Relaxed structures: PbGeO3

In PbGeO3, every Pb atom was replaced by Sr, Sn or Ba. Each began in the structure of PbGeO3, and the atoms and the lattice relaxed within its symmetry.

SrGeO3 (R32), unstable to distortion according to a learned potential, relaxed in PBE:
{"group": "R32", "cell": {"a": 5.758, "c": 13.765}, "sites": [["Ge", "6c", 0, 0, 0.0992], ["O", "9d", 0, 0.7564, 0], ["O", "9e", 0, 0.3756, 0.5], ["Sr", "6c", 0, 0, 0.3818]]}

BaGeO3 (R32), held on the lattice of PbGeO3, relaxed in PBE:
{"group": "R32", "cell": {"a": 5.755, "c": 14.076}, "sites": [["Ba", "6c", 0, 0, 0.3858], ["Ge", "6c", 0, 0, 0.0995], ["O", "9d", 0, 0.7633, 0], ["O", "9e", 0, 0.4052, 0.5]]}
